Relaxed structures: MgLaPd2Ga

In MgLaPd2Ga, one Ga atom in 5 was replaced by Si, Ge or Pb. All runs used one cell of 25 atoms, in which the atoms and the lattice relaxed.

MgLaPd2Ga (I-4m2), relaxed in SG4 (VASP):
{"group": "I-4m2", "cell": {"a": 4.114, "c": 11.782}, "sites": [["Ga", "2c", 0, 0.5, 0.25], ["La", "2a", 0, 0, 0], ["Mg", "2d", 0, 0.5, 0.75], ["Pd", "4e", 0, 0, 0.3866]]}

MgLaPd2Ga (I-4m2), relaxed in r2SCAN+rVV10 (our DFT code):
{"group": "I-4m2", "cell": {"a": 4.135, "c": 11.806}, "sites": [["Ga", "2c", 0, 0.5, 0.25], ["La", "2a", 0, 0, 0], ["Mg", "2d", 0, 0.5, 0.75], ["Pd", "4e", 0, 0, 0.3851]]}

Si substituting for Ga in MgLaPd2Ga (I-4m2), 1 in 5, relaxed in r2SCAN (our DFT code):
{"group": "I-4", "cell": {"a": 9.334, "c": 11.673}, "sites": [["Ga", "8g", 0.1002, 0.6996, 0.4966], ["La", "2c", 0, 0.5, 0.25], ["La", "8g", 0.101, 0.2004, 0.7507], ["Mg", "2b", 0, 0, 0.5], ["Mg", "8g", 0.1006, 0.6989, 0.0008], ["Pd", "4f", 0, 0.5, 0.6335], ["Pd", "8g", 0.0951, 0.1888, 0.1301], ["Pd", "8g", 0.1022, 0.1988, 0.364], ["Si", "2a", 0, 0, 0]]}

Si substituting for Ga in MgLaPd2Ga (I-4m2), 1 in 5, relaxed in PBEsol (our DFT code):
{"group": "I-4", "cell": {"a": 9.241, "c": 11.614}, "sites": [["Ga", "8g", 0.1005, 0.6994, 0.4965], ["La", "2c", 0, 0.5, 0.25], ["La", "8g", 0.1013, 0.2007, 0.7504], ["Mg", "2b", 0, 0, 0.5], ["Mg", "8g", 0.1006, 0.6988, 0.0008], ["Pd", "4f", 0, 0.5, 0.635], ["Pd", "8g", 0.0947, 0.1881, 0.1317], ["Pd", "8g", 0.1024, 0.1988, 0.3626], ["Si", "2a", 0, 0, 0]]}

Si substituting for Ga in MgLaPd2Ga (I-4m2), 1 in 5, relaxed in SG4 (VASP):
{"group": "I-4", "cell": {"a": 9.246, "c": 11.603}, "sites": [["Ga", "8g", 0.1004, 0.6993, 0.4963], ["La", "2c", 0, 0.5, 0.25], ["La", "8g", 0.1013, 0.2007, 0.7504], ["Mg", "2b", 0, 0, 0.5], ["Mg", "8g", 0.1007, 0.699, 0.0008], ["Pd", "4f", 0, 0.5, 0.6352], ["Pd", "8g", 0.0946, 0.1879, 0.132], ["Pd", "8g", 0.1026, 0.1986, 0.3624], ["Si", "2a", 0, 0, 0]]}

Si substituting for Ga in MgLaPd2Ga (I-4m2), 1 in 5, relaxed in r2SCAN+rVV10 (our DFT code):
{"group": "I-4", "cell": {"a": 9.29, "c": 11.638}, "sites": [["Ga", "8g", 0.1001, 0.6995, 0.4964], ["La", "2c", 0, 0.5, 0.25], ["La", "8g", 0.1011, 0.2005, 0.7504], ["Mg", "2b", 0, 0, 0.5], ["Mg", "8g", 0.1005, 0.6991, 0.0008], ["Pd", "4f", 0, 0.5, 0.6338], ["Pd", "8g", 0.0952, 0.189, 0.1307], ["Pd", "8g", 0.1027, 0.1987, 0.3639], ["Si", "2a", 0, 0, 0]]}

Si substituting for Ga in MgLaPd2Ga (I-4m2), 1 in 5, relaxed in HSE06 (our DFT code):
{"group": "I-4", "cell": {"a": 9.39, "c": 11.616}, "sites": [["Ga", "8g", 0.0999, 0.6994, 0.496], ["La", "2c", 0, 0.5, 0.25], ["La", "8g", 0.1007, 0.2, 0.7516], ["Mg", "2b", 0, 0, 0.5], ["Mg", "8g", 0.1007, 0.6993, 0.0006], ["Pd", "4f", 0, 0.5, 0.6324], ["Pd", "8g", 0.0947, 0.1886, 0.1291], ["Pd", "8g", 0.1028, 0.1987, 0.3652], ["Si", "2a", 0, 0, 0]]}

Ge substituting for Ga in MgLaPd2Ga (I-4m2), 1 in 5, relaxed in r2SCAN (our DFT code):
{"group": "I-4", "cell": {"a": 9.327, "c": 11.755}, "sites": [["Ga", "8g", 0.0982, 0.6998, 0.4981], ["Ge", "2a", 0, 0, 0], ["La", "2c", 0, 0.5, 0.25], ["La", "8g", 0.0999, 0.1985, 0.7506], ["Mg", "2b", 0, 0, 0.5], ["Mg", "8g", 0.0995, 0.7011, 0.9996], ["Pd", "4f", 0, 0.5, 0.6341], ["Pd", "8g", 0.1, 0.1997, 0.1345], ["Pd", "8g", 0.1034, 0.1997, 0.3659]]}

Ge substituting for Ga in MgLaPd2Ga (I-4m2), 1 in 5, relaxed in PBEsol (our DFT code):
{"group": "I-4", "cell": {"a": 9.23, "c": 11.702}, "sites": [["Ga", "8g", 0.0987, 0.6998, 0.4982], ["Ge", "2a", 0, 0, 0], ["La", "2c", 0, 0.5, 0.25], ["La", "8g", 0.0999, 0.1988, 0.7505], ["Mg", "2b", 0, 0, 0.5], ["Mg", "8g", 0.0998, 0.7005, 0.9997], ["Pd", "4f", 0, 0.5, 0.6357], ["Pd", "8g", 0.0995, 0.1988, 0.1357], ["Pd", "8g", 0.1029, 0.1997, 0.3642]]}

Ge substituting for Ga in MgLaPd2Ga (I-4m2), 1 in 5, relaxed in SG4 (VASP):
{"group": "I-4", "cell": {"a": 9.234, "c": 11.69}, "sites": [["Ga", "8g", 0.0988, 0.6997, 0.4981], ["Ge", "2a", 0, 0, 0], ["La", "2c", 0, 0.5, 0.25], ["La", "8g", 0.0999, 0.1988, 0.7505], ["Mg", "2b", 0, 0, 0.5], ["Mg", "8g", 0.0998, 0.7004, 0.9997], ["Pd", "4f", 0, 0.5, 0.6359], ["Pd", "8g", 0.0993, 0.1984, 0.1359], ["Pd", "8g", 0.1029, 0.1997, 0.3639]]}

Ge substituting for Ga in MgLaPd2Ga (I-4m2), 1 in 5, relaxed in r2SCAN+rVV10 (our DFT code):
{"group": "I-4", "cell": {"a": 9.28, "c": 11.717}, "sites": [["Ga", "8g", 0.0982, 0.6997, 0.4981], ["Ge", "2a", 0, 0, 0], ["La", "2c", 0, 0.5, 0.25], ["La", "8g", 0.0998, 0.1986, 0.7505], ["Mg", "2b", 0, 0, 0.5], ["Mg", "8g", 0.0995, 0.7011, 0.9996], ["Pd", "4f", 0, 0.5, 0.6344], ["Pd", "8g", 0.1, 0.1997, 0.1348], ["Pd", "8g", 0.1035, 0.1996, 0.3656]]}

Ge substituting for Ga in MgLaPd2Ga (I-4m2), 1 in 5, relaxed in HSE06 (our DFT code):
{"group": "I-4", "cell": {"a": 9.376, "c": 11.712}, "sites": [["Ga", "8g", 0.0977, 0.6995, 0.4975], ["Ge", "2a", 0, 0, 0], ["La", "2c", 0, 0.5, 0.25], ["La", "8g", 0.0996, 0.1982, 0.7511], ["Mg", "2b", 0, 0, 0.5], ["Mg", "8g", 0.0995, 0.7018, 0.9993], ["Pd", "4f", 0, 0.5, 0.633], ["Pd", "8g", 0.0996, 0.1995, 0.1338], ["Pd", "8g", 0.1042, 0.1996, 0.3671]]}

Pb substituting for Ga in MgLaPd2Ga (I-4m2), 1 in 5, relaxed in r2SCAN (our DFT code):
{"group": "I-4", "cell": {"a": 9.354, "c": 11.943}, "sites": [["Ga", "8g", 0.0988, 0.7035, 0.5065], ["La", "2c", 0, 0.5, 0.25], ["La", "8g", 0.0975, 0.1997, 0.75], ["Mg", "2b", 0, 0, 0.5], ["Mg", "8g", 0.1013, 0.6943, 0.9998], ["Pb", "2a", 0, 0, 0], ["Pd", "4f", 0, 0.5, 0.6359], ["Pd", "8g", 0.0947, 0.2013, 0.3652], ["Pd", "8g", 0.1115, 0.2202, 0.1377]]}

Pb substituting for Ga in MgLaPd2Ga (I-4m2), 1 in 5, relaxed in PBEsol (our DFT code):
{"group": "I-4", "cell": {"a": 9.23, "c": 11.945}, "sites": [["Ga", "8g", 0.1002, 0.7049, 0.5092], ["La", "2c", 0, 0.5, 0.25], ["La", "8g", 0.0962, 0.1997, 0.7512], ["Mg", "2b", 0, 0, 0.5], ["Mg", "8g", 0.1013, 0.6926, 0.0006], ["Pb", "2a", 0, 0, 0], ["Pd", "4f", 0, 0.5, 0.6379], ["Pd", "8g", 0.0899, 0.2026, 0.3625], ["Pd", "8g", 0.1133, 0.2211, 0.1383]]}

Pb substituting for Ga in MgLaPd2Ga (I-4m2), 1 in 5, relaxed in SG4 (VASP):
{"group": "I-4", "cell": {"a": 9.228, "c": 11.946}, "sites": [["Ga", "8g", 0.1006, 0.7052, 0.5097], ["La", "2c", 0, 0.5, 0.25], ["La", "8g", 0.096, 0.1997, 0.7514], ["Mg", "2b", 0, 0, 0.5], ["Mg", "8g", 0.1013, 0.6922, 0.0007], ["Pb", "2a", 0, 0, 0], ["Pd", "4f", 0, 0.5, 0.6383], ["Pd", "8g", 0.0889, 0.203, 0.362], ["Pd", "8g", 0.1133, 0.2209, 0.1383]]}

Pb substituting for Ga in MgLaPd2Ga (I-4m2), 1 in 5, relaxed in r2SCAN+rVV10 (our DFT code):
{"group": "I-4", "cell": {"a": 9.301, "c": 11.914}, "sites": [["Ga", "8g", 0.0992, 0.704, 0.5074], ["La", "2c", 0, 0.5, 0.25], ["La", "8g", 0.097, 0.1995, 0.7506], ["Mg", "2b", 0, 0, 0.5], ["Mg", "8g", 0.1015, 0.6939, 0.9999], ["Pb", "2a", 0, 0, 0], ["Pd", "4f", 0, 0.5, 0.6363], ["Pd", "8g", 0.0931, 0.2018, 0.3646], ["Pd", "8g", 0.1118, 0.2205, 0.1377]]}

Pb substituting for Ga in MgLaPd2Ga (I-4m2), 1 in 5, relaxed in HSE06 (our DFT code):
{"group": "I-4", "cell": {"a": 9.379, "c": 11.96}, "sites": [["Ga", "8g", 0.0994, 0.7044, 0.5085], ["La", "2c", 0, 0.5, 0.25], ["La", "8g", 0.0965, 0.1999, 0.7507], ["Mg", "2b", 0, 0, 0.5], ["Mg", "8g", 0.1013, 0.6944, 0.9997], ["Pb", "2a", 0, 0, 0], ["Pd", "4f", 0, 0.5, 0.6351], ["Pd", "8g", 0.0916, 0.2028, 0.3654], ["Pd", "8g", 0.1121, 0.2211, 0.1364]]}
